Relaxed structures: V3Si

One point defect at a time was put into V3Si: Si vacancy; V-on-Si antisite; Si-on-V antisite. The perfect cell has 32 atoms. Its lattice was held, and the atoms relaxed.

A neutral Si vacancy in V3Si (Pm-3n), 32-atom cell, relaxed in PBE (Quantum ESPRESSO):
{"group": "Im-3", "cell": {"a": 9.401}, "sites": [["Si", "6b", 0, 0, 0.5], ["Si", "8c", 0.25, 0.25, 0.25], ["V", "24g", 0, 0.1248, 0.2543], ["V", "24g", 0, 0.3722, 0.2495]]}

A neutral V-on-Si antisite in V3Si (Pm-3n), 32-atom cell, relaxed in PBE (Quantum ESPRESSO):
{"group": "Im-3", "cell": {"a": 9.401}, "sites": [["Si", "6b", 0, 0, 0.5], ["Si", "8c", 0.25, 0.25, 0.25], ["V", "2a", 0, 0, 0], ["V", "24g", 0, 0.125, 0.2516], ["V", "24g", 0, 0.3762, 0.2486]]}

A neutral Si-on-V antisite in V3Si (Pm-3n), 32-atom cell, relaxed in PBE (Quantum ESPRESSO):
{"group": "I-4m2", "cell": {"a": 9.401, "c": 9.401}, "sites": [["Si", "2d", 0, 0.5, 0.75], ["Si", "8i", 0, 0.2423, 0.8805], ["Si", "8i", 0, 0.2488, 0.3749], ["V", "2a", 0, 0, 0], ["V", "2b", 0, 0, 0.5], ["V", "2c", 0, 0.5, 0.25], ["V", "4e", 0, 0, 0.2515], ["V", "4f", 0, 0.5, 0.0052], ["V", "16j", 0.124, 0.2516, 0.6245], ["V", "16j", 0.1259, 0.2498, 0.1252]]}
